Relaxed structures: V3Si

In V3Si, one V atom in 24 was replaced by Ni or Ru. All runs used one cell of 32 atoms, in which the atoms and the lattice relaxed.

Ni substituting for V in V3Si (Pm-3n), 1 in 24, relaxed in r2SCAN:
{"group": "I-4m2", "cell": {"a": 9.311, "c": 9.356}, "sites": [["Ni", "2d", 0, 0.5, 0.75], ["Si", "8i", 0, 0.2491, 0.3749], ["Si", "8i", 0, 0.2503, 0.8773], ["V", "2a", 0, 0, 0], ["V", "2b", 0, 0, 0.5], ["V", "2c", 0, 0.5, 0.25], ["V", "4e", 0, 0, 0.2476], ["V", "4f", 0, 0.5, 0.0052], ["V", "16j", 0.1241, 0.25, 0.6242], ["V", "16j", 0.1269, 0.2499, 0.1244]]}

Ni substituting for V in V3Si (Pm-3n), 1 in 24, relaxed in PBEsol:
{"group": "I-4m2", "cell": {"a": 9.255, "c": 9.307}, "sites": [["Ni", "2d", 0, 0.5, 0.75], ["Si", "8i", 0, 0.2486, 0.3744], ["Si", "8i", 0, 0.2507, 0.8775], ["V", "2a", 0, 0, 0], ["V", "2b", 0, 0, 0.5], ["V", "2c", 0, 0.5, 0.25], ["V", "4e", 0, 0, 0.2468], ["V", "4f", 0, 0.5, 0.0066], ["V", "16j", 0.1232, 0.2501, 0.6243], ["V", "16j", 0.127, 0.2497, 0.1245]]}

Ni substituting for V in V3Si (Pm-3n), 1 in 24, relaxed in r2SCAN+rVV10:
{"group": "I-4m2", "cell": {"a": 9.292, "c": 9.335}, "sites": [["Ni", "2d", 0, 0.5, 0.75], ["Si", "8i", 0, 0.2491, 0.3749], ["Si", "8i", 0, 0.2503, 0.8772], ["V", "2a", 0, 0, 0], ["V", "2b", 0, 0, 0.5], ["V", "2c", 0, 0.5, 0.25], ["V", "4e", 0, 0, 0.2477], ["V", "4f", 0, 0.5, 0.0051], ["V", "16j", 0.124, 0.25, 0.6242], ["V", "16j", 0.1269, 0.2499, 0.1245]]}

Ru substituting for V in V3Si (Pm-3n), 1 in 24, relaxed in r2SCAN:
{"group": "I-4m2", "cell": {"a": 9.335, "c": 9.371}, "sites": [["Ru", "2d", 0, 0.5, 0.75], ["Si", "8i", 0, 0.249, 0.8773], ["Si", "8i", 0, 0.25, 0.3749], ["V", "2a", 0, 0, 0], ["V", "2b", 0, 0, 0.5], ["V", "2c", 0, 0.5, 0.25], ["V", "4e", 0, 0, 0.2487], ["V", "4f", 0, 0.5, 0.0031], ["V", "16j", 0.1244, 0.2492, 0.625], ["V", "16j", 0.1271, 0.2503, 0.125]]}

Ru substituting for V in V3Si (Pm-3n), 1 in 24, relaxed in PBEsol:
{"group": "I-4m2", "cell": {"a": 9.276, "c": 9.327}, "sites": [["Ru", "2d", 0, 0.5, 0.75], ["Si", "8i", 0, 0.2493, 0.8775], ["Si", "8i", 0, 0.2495, 0.3746], ["V", "2a", 0, 0, 0], ["V", "2b", 0, 0, 0.5], ["V", "2c", 0, 0.5, 0.25], ["V", "4e", 0, 0, 0.2479], ["V", "4f", 0, 0.5, 0.0044], ["V", "16j", 0.1237, 0.2494, 0.6251], ["V", "16j", 0.127, 0.2502, 0.125]]}

Ru substituting for V in V3Si (Pm-3n), 1 in 24, relaxed in r2SCAN+rVV10:
{"group": "I-4m2", "cell": {"a": 9.315, "c": 9.354}, "sites": [["Ru", "2d", 0, 0.5, 0.75], ["Si", "8i", 0, 0.249, 0.8773], ["Si", "8i", 0, 0.25, 0.3749], ["V", "2a", 0, 0, 0], ["V", "2b", 0, 0, 0.5], ["V", "2c", 0, 0.5, 0.25], ["V", "4e", 0, 0, 0.2486], ["V", "4f", 0, 0.5, 0.0032], ["V", "16j", 0.1243, 0.2493, 0.625], ["V", "16j", 0.127, 0.2502, 0.125]]}
